Relaxed structures: In2AlAsSb2

Films of In2AlAsSb2 with (11-20) faces were cut to different thicknesses. Each has the bulk's composition, and bare surfaces. Indices refer to the conventional cell of the ordered crystal (P3m1). The in-plane lattice was held at the bulk's, and all atoms relaxed.

In2AlAsSb2 (P3m1), relaxed in PBE (VASP):
{"group": "P3m1", "cell": {"a": 4.479, "c": 11.042}, "sites": [["Al", "1a", 0, 0, 0.0124], ["As", "1b", "1/3", "2/3", 0.071], ["In", "1b", "1/3", "2/3", 0.3145], ["In", "1c", "2/3", "1/3", 0.6705], ["Sb", "1a", 0, 0, 0.7686], ["Sb", "1c", "2/3", "1/3", 0.413]]}

The (11-20) surface of In2AlAsSb2 (P3m1), 4.5 Å film, relaxed in PBE (VASP):
12
Lattice="11.0432 0 0 0 7.7548 0 0 0 15.2394" pbc="T T F"
Sb 6.316 6.74 6.02
Sb 2.477 3.957 6.068
As 10.108 1.536 6.599
In 3.746 6.25 7.216
Al 0.119 3.659 7.331
In 7.602 1.123 7.414
In 7.602 5.001 7.826
Al 0.119 7.536 7.908
In 3.746 2.372 8.023
As 10.108 5.413 8.64
Sb 2.477 0.08 9.171
Sb 6.316 2.863 9.219

The (11-20) surface of In2AlAsSb2 (P3m1), 6.7 Å film, relaxed in PBE (VASP):
18
Lattice="11.0432 0 0 0 7.7548 0 0 0 17.4788" pbc="T T F"
Sb 2.502 3.776 6.095
Sb 6.588 6.368 6.087
As 10.274 1.393 6.557
In 3.8 6.222 6.784
In 7.64 1.121 6.901
Al 0.039 3.679 7.154
Sb 2.522 0.119 8.739
Al 10.838 0.251 8.739
Sb 6.245 2.816 8.739
In 3.323 2.873 8.739
As 10.145 5.403 8.739
In 7.387 5.458 8.739
Al 0.039 3.679 10.325
In 7.64 1.121 10.578
In 3.8 6.222 10.695
As 10.274 1.393 10.922
Sb 2.502 3.776 11.383
Sb 6.588 6.368 11.392

The (11-20) surface of In2AlAsSb2 (P3m1), 9.0 Å film, relaxed in PBE (VASP):
24
Lattice="11.0432 0 0 0 7.7548 0 0 0 19.7182" pbc="T T F"
Sb 2.473 3.797 6.019
Sb 6.541 6.41 5.967
As 10.308 1.376 6.677
In 3.804 6.171 6.871
In 7.691 1.032 7.023
Al 0.112 3.643 7.315
In 3.502 2.725 8.482
In 7.432 5.339 8.493
Sb 2.538 0.066 8.815
Al 10.868 0.146 8.773
Sb 6.36 2.725 8.829
As 10.15 5.344 8.84
As 10.15 1.466 10.878
Sb 2.538 3.943 10.903
Al 10.868 4.023 10.945
Sb 6.36 6.603 10.889
In 7.432 1.462 11.225
In 3.502 6.603 11.237
Al 0.112 7.52 12.403
In 7.691 4.909 12.695
In 3.804 2.293 12.847
As 10.308 5.253 13.041
Sb 2.473 7.674 13.699
Sb 6.541 2.533 13.751
